Relaxed structures: CdGeBr6

In a sheet of CdGeBr6, a fraction x of the Br atoms was replaced by Cl. Every composition used one cell of 8 atoms with 6 of these sites, and the atoms and the in-plane lattice relaxed.

A sheet of CdGeBr6, relaxed in PBEsol (GPAW):
8
Lattice="6.6616 0 0 -3.3308 5.7691 0 0 0 15.9833" pbc="T T F"
Br 2.342 0.171 6.522
Br 5.342 1.943 6.522
Br 2.308 3.655 6.522
Ge 3.331 1.923 8
Cd 0 3.846 8
Br 4.319 0.171 9.477
Br 1.32 1.943 9.477
Br 4.354 3.655 9.477

A sheet of CdGeBr4Cl2, relaxed in PBEsol (GPAW):
8
Lattice="6.5882 -0.0651 0 -3.3505 5.673 0 0 0 15.9332" pbc="T T F"
Br 5.252 1.835 6.462
Br 2.243 3.546 6.468
Cl 2.341 0.167 6.65
Ge 3.269 1.851 7.967
Cd -0.042 3.763 7.967
Cl 4.264 3.497 9.283
Br 4.274 0.142 9.471
Br 1.288 1.893 9.466

A sheet of CdGeBr2Cl4, relaxed in PBEsol (GPAW):
8
Lattice="6.5099 0 0 -3.2549 5.5125 0 0 0 15.8768" pbc="T T F"
Br 5.206 1.853 6.409
Cl 2.306 0.2 6.599
Cl 2.258 3.455 6.6
Ge 3.255 1.846 7.938
Cd 0 3.675 7.938
Cl 4.203 0.2 9.278
Cl 4.252 3.455 9.277
Br 1.304 1.853 9.468

A sheet of CdGeBrCl5, relaxed in PBEsol (GPAW):
8
Lattice="6.4236 -0.0332 0 -3.2404 5.5123 0 0 0 15.8486" pbc="T T F"
Cl 5.066 1.879 6.522
Cl 2.322 0.169 6.55
Cl 2.208 3.407 6.557
Ge 3.221 1.82 7.907
Cd -0.01 3.664 7.927
Cl 4.18 0.195 9.256
Cl 4.163 3.446 9.26
Br 1.248 1.792 9.415

A sheet of CdGeCl6, relaxed in PBEsol (GPAW):
8
Lattice="6.3262 0 0 -3.1631 5.4786 0 0 0 15.8204" pbc="T T F"
Cl 2.249 0.197 6.545
Cl 5.031 1.849 6.545
Cl 2.209 3.432 6.545
Ge 3.163 1.826 7.91
Cd 0 3.652 7.91
Cl 4.077 0.197 9.275
Cl 1.295 1.849 9.275
Cl 4.117 3.432 9.275
